Relaxed structures: Al7P4As3

In Al7P4As3, one P atom in 12 (site 2 of 2) was replaced by Si, S or Ge. All runs used one cell of 42 atoms, in which the atoms and the lattice relaxed.

Al7P4As3 (R3), relaxed in r2SCAN+SOC:
{"group": "R3", "cell": {"a": 10.406, "c": 9.633}, "sites": [["Al", "3a", 0, 0, 0.8655], ["Al", "9b", 0.0468, 0.2331, 0.5197], ["Al", "9b", 0.1404, 0.7082, 0.8585], ["As", "9b", 0.049, 0.2393, 0.7738], ["P", "3a", 0, 0, 0.1121], ["P", "9b", 0.1432, 0.714, 0.1054]]}

Si substituting for P (site 2 of 2) in Al7P4As3 (R3), 1 in 12, relaxed in r2SCAN:
{"group": "P3", "cell": {"a": 10.443, "c": 9.631}, "sites": [["Al", "1a", 0, 0, 0.8608], ["Al", "1b", "1/3", "2/3", 0.1987], ["Al", "1c", "2/3", "1/3", 0.532], ["Al", "3d", 0.042, 0.2381, 0.1911], ["Al", "3d", 0.0992, 0.4748, 0.526], ["Al", "3d", 0.1472, 0.7138, 0.8534], ["Al", "3d", 0.2334, 0.1863, 0.5177], ["Al", "3d", 0.4329, 0.1403, 0.8586], ["Al", "3d", 0.4786, 0.3769, 0.1858], ["As", "3d", 0.1427, 0.7135, 0.1077], ["As", "3d", 0.2408, 0.1911, 0.7728], ["As", "3d", 0.4767, 0.3825, 0.4405], ["P", "1b", "1/3", "2/3", 0.4459], ["P", "1c", "2/3", "1/3", 0.7786], ["P", "3d", 0.048, 0.239, 0.4407], ["P", "3d", 0.0961, 0.477, 0.7731], ["P", "3d", 0.432, 0.1423, 0.1058], ["Si", "1a", 0, 0, 0.1144]]}

Si substituting for P (site 2 of 2) in Al7P4As3 (R3), 1 in 12, relaxed in PBEsol:
{"group": "P3", "cell": {"a": 10.431, "c": 9.616}, "sites": [["Al", "1a", 0, 0, 0.1383], ["Al", "1b", "1/3", "2/3", 0.8008], ["Al", "1c", "2/3", "1/3", 0.4675], ["Al", "3d", 0.0417, 0.8037, 0.8088], ["Al", "3d", 0.0994, 0.6247, 0.4739], ["Al", "3d", 0.1473, 0.4334, 0.1468], ["Al", "3d", 0.2331, 0.0471, 0.4827], ["Al", "3d", 0.433, 0.2929, 0.1414], ["Al", "3d", 0.4786, 0.1022, 0.8145], ["As", "3d", 0.1426, 0.429, 0.8922], ["As", "3d", 0.2408, 0.0498, 0.2273], ["As", "3d", 0.4768, 0.0941, 0.5596], ["P", "1b", "1/3", "2/3", 0.5537], ["P", "1c", "2/3", "1/3", 0.2208], ["P", "3d", 0.0481, 0.8089, 0.5595], ["P", "3d", 0.0961, 0.619, 0.2269], ["P", "3d", 0.4319, 0.29, 0.8943], ["Si", "1a", 0, 0, 0.8852]]}

Si substituting for P (site 2 of 2) in Al7P4As3 (R3), 1 in 12, relaxed in r2SCAN+SOC:
{"group": "P3", "cell": {"a": 10.443, "c": 9.629}, "sites": [["Al", "1a", 0, 0, 0.1392], ["Al", "1b", "1/3", "2/3", 0.8013], ["Al", "1c", "2/3", "1/3", 0.4681], ["Al", "3d", 0.042, 0.8039, 0.809], ["Al", "3d", 0.0992, 0.6245, 0.474], ["Al", "3d", 0.1472, 0.4334, 0.1466], ["Al", "3d", 0.2333, 0.0471, 0.4823], ["Al", "3d", 0.4329, 0.2926, 0.1414], ["Al", "3d", 0.4786, 0.1017, 0.8142], ["As", "3d", 0.1427, 0.4292, 0.8922], ["As", "3d", 0.2408, 0.0496, 0.227], ["As", "3d", 0.4766, 0.0942, 0.5595], ["P", "1b", "1/3", "2/3", 0.5541], ["P", "1c", "2/3", "1/3", 0.2214], ["P", "3d", 0.048, 0.809, 0.5593], ["P", "3d", 0.0961, 0.6191, 0.2269], ["P", "3d", 0.432, 0.2897, 0.8942], ["Si", "1a", 0, 0, 0.8855]]}

S substituting for P (site 2 of 2) in Al7P4As3 (R3), 1 in 12, relaxed in r2SCAN:
{"group": "P3", "cell": {"a": 10.386, "c": 9.628}, "sites": [["Al", "1a", 0, 0, 0.8584], ["Al", "1b", "1/3", "2/3", 0.1999], ["Al", "1c", "2/3", "1/3", 0.5328], ["Al", "3d", 0.0428, 0.2413, 0.1944], ["Al", "3d", 0.0993, 0.4738, 0.5242], ["Al", "3d", 0.1477, 0.7131, 0.8517], ["Al", "3d", 0.2329, 0.1862, 0.5208], ["Al", "3d", 0.4335, 0.1401, 0.8585], ["Al", "3d", 0.4812, 0.3818, 0.1878], ["As", "3d", 0.1426, 0.7157, 0.1057], ["As", "3d", 0.2405, 0.1909, 0.7753], ["As", "3d", 0.4762, 0.3822, 0.4413], ["P", "1b", "1/3", "2/3", 0.4451], ["P", "1c", "2/3", "1/3", 0.7789], ["P", "3d", 0.047, 0.236, 0.4386], ["P", "3d", 0.0958, 0.4762, 0.7711], ["P", "3d", 0.4286, 0.1446, 0.1051], ["S", "1a", 0, 0, 0.1118]]}

S substituting for P (site 2 of 2) in Al7P4As3 (R3), 1 in 12, relaxed in PBEsol:
{"group": "P3", "cell": {"a": 10.373, "c": 9.616}, "sites": [["Al", "1a", 0, 0, 0.1406], ["Al", "1b", "1/3", "2/3", 0.7994], ["Al", "1c", "2/3", "1/3", 0.4665], ["Al", "3d", 0.0425, 0.8017, 0.8059], ["Al", "3d", 0.0994, 0.626, 0.4761], ["Al", "3d", 0.148, 0.4351, 0.1487], ["Al", "3d", 0.2327, 0.0466, 0.4791], ["Al", "3d", 0.4337, 0.2939, 0.1415], ["Al", "3d", 0.4816, 0.0994, 0.8122], ["As", "3d", 0.1426, 0.427, 0.8945], ["As", "3d", 0.2408, 0.0498, 0.2244], ["As", "3d", 0.4761, 0.0939, 0.5586], ["P", "1b", "1/3", "2/3", 0.5543], ["P", "1c", "2/3", "1/3", 0.2206], ["P", "3d", 0.047, 0.8112, 0.5615], ["P", "3d", 0.0957, 0.6196, 0.2294], ["P", "3d", 0.4286, 0.2836, 0.8951], ["S", "1a", 0, 0, 0.8877]]}

S substituting for P (site 2 of 2) in Al7P4As3 (R3), 1 in 12, relaxed in r2SCAN+SOC:
{"group": "P3", "cell": {"a": 10.386, "c": 9.628}, "sites": [["Al", "1a", 0, 0, 0.1416], ["Al", "1b", "1/3", "2/3", 0.8001], ["Al", "1c", "2/3", "1/3", 0.4672], ["Al", "3d", 0.0428, 0.8015, 0.8056], ["Al", "3d", 0.0993, 0.6255, 0.4758], ["Al", "3d", 0.1477, 0.4346, 0.1483], ["Al", "3d", 0.2329, 0.0467, 0.4792], ["Al", "3d", 0.4335, 0.2934, 0.1415], ["Al", "3d", 0.4812, 0.0993, 0.8122], ["As", "3d", 0.1426, 0.4269, 0.8943], ["As", "3d", 0.2405, 0.0496, 0.2247], ["As", "3d", 0.4762, 0.094, 0.5587], ["P", "1b", "1/3", "2/3", 0.5549], ["P", "1c", "2/3", "1/3", 0.2211], ["P", "3d", 0.047, 0.8111, 0.5614], ["P", "3d", 0.0958, 0.6196, 0.2289], ["P", "3d", 0.4286, 0.284, 0.8949], ["S", "1a", 0, 0, 0.8882]]}

Ge substituting for P (site 2 of 2) in Al7P4As3 (R3), 1 in 12, relaxed in r2SCAN:
{"group": "P3", "cell": {"a": 10.446, "c": 9.634}, "sites": [["Al", "1a", 0, 0, 0.1405], ["Al", "1b", "1/3", "2/3", 0.8012], ["Al", "1c", "2/3", "1/3", 0.4681], ["Al", "3d", 0.0424, 0.8027, 0.8085], ["Al", "3d", 0.0992, 0.6244, 0.4738], ["Al", "3d", 0.1473, 0.4334, 0.1466], ["Al", "3d", 0.2335, 0.0471, 0.4825], ["Al", "3d", 0.4329, 0.2927, 0.1415], ["Al", "3d", 0.4785, 0.1019, 0.8141], ["As", "3d", 0.1427, 0.4295, 0.8923], ["As", "3d", 0.2409, 0.0497, 0.2273], ["As", "3d", 0.4768, 0.0942, 0.5596], ["Ge", "1a", 0, 0, 0.8851], ["P", "1b", "1/3", "2/3", 0.5541], ["P", "1c", "2/3", "1/3", 0.2215], ["P", "3d", 0.0481, 0.8089, 0.5592], ["P", "3d", 0.0961, 0.619, 0.2269], ["P", "3d", 0.4323, 0.2899, 0.8943]]}

Ge substituting for P (site 2 of 2) in Al7P4As3 (R3), 1 in 12, relaxed in PBEsol:
{"group": "P3", "cell": {"a": 10.434, "c": 9.62}, "sites": [["Al", "1a", 0, 0, 0.8602], ["Al", "1b", "1/3", "2/3", 0.1993], ["Al", "1c", "2/3", "1/3", 0.5326], ["Al", "3d", 0.0422, 0.2398, 0.1918], ["Al", "3d", 0.0994, 0.4748, 0.5263], ["Al", "3d", 0.1474, 0.714, 0.8532], ["Al", "3d", 0.2334, 0.1862, 0.5171], ["Al", "3d", 0.433, 0.1401, 0.8585], ["Al", "3d", 0.4785, 0.3761, 0.1856], ["As", "3d", 0.1425, 0.7132, 0.1077], ["As", "3d", 0.241, 0.1912, 0.7723], ["As", "3d", 0.4769, 0.3828, 0.4403], ["Ge", "1a", 0, 0, 0.1151], ["P", "1b", "1/3", "2/3", 0.4464], ["P", "1c", "2/3", "1/3", 0.7792], ["P", "3d", 0.0482, 0.2394, 0.4408], ["P", "3d", 0.0961, 0.4771, 0.7732], ["P", "3d", 0.4323, 0.1419, 0.1056]]}

Ge substituting for P (site 2 of 2) in Al7P4As3 (R3), 1 in 12, relaxed in r2SCAN+SOC:
{"group": "P3", "cell": {"a": 10.45, "c": 9.626}, "sites": [["Al", "1a", 0, 0, 0.1407], ["Al", "1b", "1/3", "2/3", 0.8015], ["Al", "1c", "2/3", "1/3", 0.4681], ["Al", "3d", 0.0426, 0.8025, 0.8092], ["Al", "3d", 0.0993, 0.6244, 0.4741], ["Al", "3d", 0.1474, 0.4336, 0.1465], ["Al", "3d", 0.2334, 0.0471, 0.4826], ["Al", "3d", 0.4331, 0.2929, 0.1414], ["Al", "3d", 0.4783, 0.102, 0.8142], ["As", "3d", 0.1426, 0.4296, 0.8922], ["As", "3d", 0.2409, 0.0497, 0.2268], ["As", "3d", 0.4766, 0.0942, 0.5595], ["Ge", "1a", 0, 0, 0.8839], ["P", "1b", "1/3", "2/3", 0.5542], ["P", "1c", "2/3", "1/3", 0.2214], ["P", "3d", 0.048, 0.809, 0.5592], ["P", "3d", 0.0961, 0.6191, 0.2269], ["P", "3d", 0.4326, 0.2903, 0.8941]]}
